Hf4AuCuC2 (P-6m2)

This crystal was modelled from Hf4AuZnC2 (P-6m2) by replacing Zn by Cu.

How was it computed?
Structure relaxed by r2SCAN in the program VASP. Also run on that structure: RPA@r2SCAN (VASP). Relaxed separately: PBEsol (VASP) and the machine-learned potential MACE-MPA-0.

Computing times, on virtual CPUs of a shared Intel Xeon server
Method | k-points | One run
r2SCAN (VASP) | 13×13×3 | 4.7 min on 4 CPUs
PBEsol (VASP) | 13×13×3 | 3.9 min on 1 CPU
TPSS (VASP) | 13×13×3 | 18 min on 1 CPU
TM (VASP) | 13×13×3 | 7.6 min on 4 CPUs
RPA@r2SCAN (VASP) | n/a | 2.5 h on 16 CPUs
MACE-MPA-0 | n/a | under 1 s on 1 CPU
One run is the wall time to compute the 8-atom cell from scratch, at fixed geometry with those k-points, plus any analysis of its bands, orbitals and charges, which differs between methods. The RPA's time for a cell covers about twenty starts of its program, on the primitive cell and several k-meshes, which count as one run.

The formation energy's elemental references include diamond-cubic C. The RPA's numerical error is about 5 meV per atom in a crystal with a clear gap and 15 in one without, or at times three times that, so it doesn't resolve smaller differences. The density of states is a broadened average over interpolated bands, and can be 20% or more from the value at the Fermi level itself.

Where are the atoms?
The crystal is hexagonal (P-6m2). Its primitive cell in extended XYZ format, in Å:
8
Lattice="3.2687 0 0 -1.6344 2.8308 0 0 0 13.6295" pbc="T T T"
C 1.634 0.944 3.488
C 1.634 0.944 10.141
Cu 0 1.887 6.815
Hf 0 0 4.796
Hf 0 0 8.834
Hf 0 1.887 2.221
Hf 0 1.887 11.409
Au 0 0 0

What does the calculation predict?
Formation energy (eV/atom): r2SCAN gives −0.683, PBEsol gives −0.616, RPA@r2SCAN gives −0.582, MACE-MPA-0 gives −0.632
Volume per atom (Å³): r2SCAN gives 15.76, PBEsol gives 15.45, MACE-MPA-0 gives 16.04
Bulk modulus (GPa): MACE-MPA-0 gives 125
Density of states at E_F (states/eV per atom): r2SCAN gives 0.66, PBEsol gives 0.72

It has no band gap in r2SCAN.

What is known of its stability?
At 0 K, MACE-MPA-0 finds it unstable, with imaginary vibration in a supercell of 32 atoms (down to 56i cm⁻¹).